Relaxed structures: ScPtSb

In ScPtSb, one Pt atom in 8 was replaced by Fe, Ni or Au. All runs used one cell of 24 atoms, in which the atoms and the lattice relaxed.

Fe substituting for Pt in ScPtSb (F-43m), 1 in 8, spin-polarized, relaxed in PBEsol (VASP) (doubtful):
{"group": "F-43m", "cell": {"a": 12.566}, "sites": [["Fe", "4a", 0, 0, 0], ["Pt", "4b", 0, 0, 0.5], ["Pt", "24g", 0.0017, 0.25, 0.25], ["Sb", "16e", 0.1191, 0.1191, 0.1191], ["Sb", "16e", 0.1253, 0.1253, 0.6253], ["Sc", "16e", 0.1222, 0.1222, 0.8778], ["Sc", "16e", 0.1262, 0.1262, 0.3738]]}

Ni substituting for Pt in ScPtSb (F-43m), 1 in 8, relaxed in r2SCAN (VASP):
{"group": "F-43m", "cell": {"a": 12.652}, "sites": [["Ni", "4a", 0, 0, 0], ["Pt", "4b", 0, 0, 0.5], ["Pt", "24g", 0, 0.25, 0.75], ["Sb", "16e", 0.1217, 0.1217, 0.1217], ["Sb", "16e", 0.1251, 0.1251, 0.6251], ["Sc", "16e", 0.1232, 0.1232, 0.8768], ["Sc", "16e", 0.1255, 0.1255, 0.3745]]}

Ni substituting for Pt in ScPtSb (F-43m), 1 in 8, relaxed in PBEsol (VASP):
{"group": "F-43m", "cell": {"a": 12.563}, "sites": [["Ni", "4a", 0, 0, 0], ["Pt", "4b", 0, 0, 0.5], ["Pt", "24g", 0.0001, 0.25, 0.25], ["Sb", "16e", 0.1216, 0.1216, 0.1216], ["Sb", "16e", 0.1251, 0.1251, 0.6251], ["Sc", "16e", 0.1231, 0.1231, 0.8769], ["Sc", "16e", 0.1255, 0.1255, 0.3745]]}

Au substituting for Pt in ScPtSb (F-43m), 1 in 8, spin-polarized, relaxed in r2SCAN (VASP):
{"group": "F-43m", "cell": {"a": 12.758}, "sites": [["Au", "4a", 0, 0, 0], ["Pt", "4b", 0, 0, 0.5], ["Pt", "24g", 0.0012, 0.25, 0.75], ["Sb", "16e", 0.1248, 0.1248, 0.6248], ["Sb", "16e", 0.1276, 0.1276, 0.1276], ["Sc", "16e", 0.1245, 0.1245, 0.3755], ["Sc", "16e", 0.1267, 0.1267, 0.8733]]}

Au substituting for Pt in ScPtSb (F-43m), 1 in 8, spin-polarized, relaxed in PBEsol (VASP):
{"group": "F-43m", "cell": {"a": 12.668}, "sites": [["Au", "4a", 0, 0, 0], ["Pt", "4b", 0, 0, 0.5], ["Pt", "24g", 0.0012, 0.25, 0.75], ["Sb", "16e", 0.1247, 0.1247, 0.6247], ["Sb", "16e", 0.1275, 0.1275, 0.1275], ["Sc", "16e", 0.1246, 0.1246, 0.3754], ["Sc", "16e", 0.1267, 0.1267, 0.8733]]}
